Relaxed structures: Mo2GaC

One point defect at a time was put into Mo2GaC: C vacancy; Ga vacancy; Mo vacancy. The perfect cell has 32 atoms. Its lattice was held, and the atoms relaxed.

A neutral C vacancy in Mo2GaC (P63/mmc), 32-atom cell, relaxed in r2SCAN (VASP):
{"group": "P-3m1", "cell": {"a": 6.125, "c": 13.074}, "sites": [["C", "1b", 0, 0, 0.5], ["C", "3e", 0, 0.5, 0], ["C", "3f", 0, 0.5, 0.5], ["Ga", "2d", "1/3", "2/3", 0.2467], ["Ga", "6i", 0.1654, 0.3307, 0.7505], ["Mo", "2d", "1/3", "2/3", 0.5895], ["Mo", "2d", "1/3", "2/3", 0.9115], ["Mo", "6i", 0.1561, 0.3122, 0.0846], ["Mo", "6i", 0.1667, 0.3334, 0.4103]]}

A neutral C vacancy in Mo2GaC (P63/mmc), 32-atom cell, relaxed in PBEsol (Quantum ESPRESSO):
{"group": "P-3m1", "cell": {"a": 6.064, "c": 13.056}, "sites": [["C", "1b", 0, 0, 0.5], ["C", "3e", 0, 0.5, 0], ["C", "3f", 0, 0.5, 0.5], ["Ga", "2d", "1/3", "2/3", 0.2464], ["Ga", "6i", 0.1656, 0.3312, 0.7507], ["Mo", "2d", "1/3", "2/3", 0.5893], ["Mo", "2d", "1/3", "2/3", 0.9118], ["Mo", "6i", 0.1573, 0.3146, 0.0849], ["Mo", "6i", 0.1666, 0.3332, 0.4103]]}

A neutral Mo vacancy in Mo2GaC (P63/mmc), 32-atom cell, relaxed in r2SCAN (VASP):
{"group": "P3m1", "cell": {"a": 6.125, "c": 13.074}, "sites": [["C", "1a", 0, 0, 0.5018], ["C", "1a", 0, 0, 0.9982], ["C", "3d", 0.0117, 0.5059, 0.9948], ["C", "3d", 0.5004, 0.0007, 0.5004], ["Ga", "1b", "1/3", "2/3", 0.2494], ["Ga", "1c", "2/3", "1/3", 0.7529], ["Ga", "3d", 0.1708, 0.3416, 0.7534], ["Ga", "3d", 0.3307, 0.1654, 0.2493], ["Mo", "1b", "1/3", "2/3", 0.5913], ["Mo", "1c", "2/3", "1/3", 0.0885], ["Mo", "1c", "2/3", "1/3", 0.41], ["Mo", "3d", 0.1655, 0.3311, 0.4115], ["Mo", "3d", 0.1726, 0.3452, 0.0852], ["Mo", "3d", 0.3345, 0.1672, 0.5895], ["Mo", "3d", 0.3441, 0.172, 0.915]]}
